Relaxed structures: TiSn2PtS8

In TiSn2PtS8, one S atom in 24 (site 2 of 4) was replaced by Sb or I. All runs used one cell of 36 atoms, in which the atoms and the lattice relaxed.

TiSn2PtS8 (P-3m1), relaxed in r2SCAN+D3(BJ) (VASP):
{"group": "P-3m1", "cell": {"a": 3.572, "c": 22.81}, "sites": [["Pt", "1a", 0, 0, 0], ["S", "2d", "1/3", "2/3", 0.1808], ["S", "2d", "1/3", "2/3", 0.4414], ["S", "2d", "1/3", "2/3", 0.6884], ["S", "2d", "1/3", "2/3", 0.9468], ["Sn", "2c", 0, 0, 0.2462], ["Ti", "1b", 0, 0, 0.5]]}

TiSn2PtS8 (P-3m1), relaxed in rev-vdW-DF2 (VASP):
{"group": "P-3m1", "cell": {"a": 3.592, "c": 22.506}, "sites": [["Pt", "1a", 0, 0, 0], ["S", "2d", "1/3", "2/3", 0.0541], ["S", "2d", "1/3", "2/3", 0.3126], ["S", "2d", "1/3", "2/3", 0.5595], ["S", "2d", "1/3", "2/3", 0.8221], ["Sn", "2c", 0, 0, 0.2453], ["Ti", "1b", 0, 0, 0.5]]}

TiSn2PtS8 (P-3m1), relaxed in HSE06+D3(BJ) (VASP):
{"group": "P-3m1", "cell": {"a": 3.531, "c": 21.991}, "sites": [["Pt", "1a", 0, 0, 0], ["S", "2d", "1/3", "2/3", 0.178], ["S", "2d", "1/3", "2/3", 0.4394], ["S", "2d", "1/3", "2/3", 0.6871], ["S", "2d", "1/3", "2/3", 0.9453], ["Sn", "2c", 0, 0, 0.2454], ["Ti", "1b", 0, 0, 0.5]]}

Sb substituting for S (site 2 of 4) in TiSn2PtS8 (P-3m1), 1 in 24, relaxed in r2SCAN+D3(BJ) (VASP):
{"group": "P31m", "cell": {"a": 6.252, "c": 22.388}, "sites": [["Pt", "3c", 0, 0.3428, 0.9946], ["S", "1a", 0, 0, 0.18], ["S", "1a", 0, 0, 0.4431], ["S", "1a", 0, 0, 0.6921], ["S", "2b", "1/3", "2/3", 0.1791], ["S", "2b", "1/3", "2/3", 0.443], ["S", "2b", "1/3", "2/3", 0.6921], ["S", "2b", "1/3", "2/3", 0.9426], ["S", "3c", 0, 0.6661, 0.3116], ["S", "3c", 0, 0.6665, 0.5611], ["S", "3c", 0, 0.6668, 0.8251], ["S", "3c", 0, 0.6874, 0.0498], ["Sb", "1a", 0, 0, 0.9299], ["Sn", "3c", 0, 0.3325, 0.7578], ["Sn", "3c", 0, 0.3334, 0.2454], ["Ti", "3c", 0, 0.3334, 0.5018]]}

Sb substituting for S (site 2 of 4) in TiSn2PtS8 (P-3m1), 1 in 24, relaxed in rev-vdW-DF2 (VASP):
{"group": "P31m", "cell": {"a": 6.289, "c": 22.078}, "sites": [["Pt", "3c", 0, 0.6574, 0.0046], ["S", "1a", 0, 0, 0.3093], ["S", "1a", 0, 0, 0.558], ["S", "1a", 0, 0, 0.8232], ["S", "2b", "1/3", "2/3", 0.0577], ["S", "2b", "1/3", "2/3", 0.3094], ["S", "2b", "1/3", "2/3", 0.5581], ["S", "2b", "1/3", "2/3", 0.824], ["S", "3c", 0, 0.3135, 0.9487], ["S", "3c", 0, 0.3331, 0.1718], ["S", "3c", 0, 0.3336, 0.4381], ["S", "3c", 0, 0.3339, 0.6875], ["Sb", "1a", 0, 0, 0.0716], ["Sn", "3c", 0, 0.6665, 0.7556], ["Sn", "3c", 0, 0.6677, 0.2417], ["Ti", "3c", 0, 0.6664, 0.4984]]}

Sb substituting for S (site 2 of 4) in TiSn2PtS8 (P-3m1), 1 in 24, relaxed in HSE06+D3(BJ) (VASP):
{"group": "P31m", "cell": {"a": 6.182, "c": 21.535}, "sites": [["Pt", "3c", 0, 0.3447, 0.9944], ["S", "1a", 0, 0, 0.1765], ["S", "1a", 0, 0, 0.4412], ["S", "1a", 0, 0, 0.6915], ["S", "2b", "1/3", "2/3", 0.1754], ["S", "2b", "1/3", "2/3", 0.4412], ["S", "2b", "1/3", "2/3", 0.6916], ["S", "2b", "1/3", "2/3", 0.9405], ["S", "3c", 0, 0.6659, 0.3122], ["S", "3c", 0, 0.6664, 0.5634], ["S", "3c", 0, 0.6673, 0.8288], ["S", "3c", 0, 0.6858, 0.0511], ["Sb", "1a", 0, 0, 0.9285], ["Sn", "3c", 0, 0.3324, 0.7593], ["Sn", "3c", 0, 0.3334, 0.2438], ["Ti", "3c", 0, 0.3334, 0.5019]]}

I substituting for S (site 2 of 4) in TiSn2PtS8 (P-3m1), 1 in 24, relaxed in r2SCAN+D3(BJ) (VASP):
{"group": "P31m", "cell": {"a": 6.204, "c": 23.308}, "sites": [["I", "1a", 0, 0, 0.9337], ["Pt", "3c", 0, 0.3401, 0.0099], ["S", "1a", 0, 0, 0.1865], ["S", "1a", 0, 0, 0.4404], ["S", "1a", 0, 0, 0.6809], ["S", "2b", "1/3", "2/3", 0.1863], ["S", "2b", "1/3", "2/3", 0.4404], ["S", "2b", "1/3", "2/3", 0.6808], ["S", "2b", "1/3", "2/3", 0.958], ["S", "3c", 0, 0.6651, 0.8087], ["S", "3c", 0, 0.6666, 0.3141], ["S", "3c", 0, 0.6667, 0.5551], ["S", "3c", 0, 0.6746, 0.0621], ["Sn", "3c", 0, 0.3331, 0.7442], ["Sn", "3c", 0, 0.3335, 0.2505], ["Ti", "3c", 0, 0.3333, 0.4977]]}

I substituting for S (site 2 of 4) in TiSn2PtS8 (P-3m1), 1 in 24, relaxed in rev-vdW-DF2 (VASP):
{"group": "P31m", "cell": {"a": 6.239, "c": 22.926}, "sites": [["I", "1a", 0, 0, 0.0668], ["Pt", "3c", 0, 0.3399, 0.9896], ["S", "1a", 0, 0, 0.3203], ["S", "1a", 0, 0, 0.5609], ["S", "1a", 0, 0, 0.8171], ["S", "2b", "1/3", "2/3", 0.0427], ["S", "2b", "1/3", "2/3", 0.3204], ["S", "2b", "1/3", "2/3", 0.5609], ["S", "2b", "1/3", "2/3", 0.8171], ["S", "3c", 0, 0.6644, 0.188], ["S", "3c", 0, 0.6667, 0.4441], ["S", "3c", 0, 0.6668, 0.6849], ["S", "3c", 0, 0.6737, 0.9363], ["Sn", "3c", 0, 0.333, 0.2549], ["Sn", "3c", 0, 0.3337, 0.7506], ["Ti", "3c", 0, 0.3333, 0.5025]]}
